Relaxed structures: YBiIn2O6

In YBiIn2O6, every Y atom was replaced by Sc, La or Lu. Each began in the structure of YBiIn2O6, and the atoms and the lattice relaxed within its symmetry.

ScBiIn2O6 (P-3m1), held on the lattice of YBiIn2O6, relaxed in PBEsol (VASP):
{"group": "P-3m1", "cell": {"a": 3.671, "c": 12.51}, "sites": [["Bi", "1a", 0, 0, 0], ["In", "2d", "1/3", "2/3", 0.2645], ["O", "2c", 0, 0, 0.2696], ["O", "2d", "1/3", "2/3", 0.0919], ["O", "2d", "1/3", "2/3", 0.4337], ["Sc", "1b", 0, 0, 0.5]]}
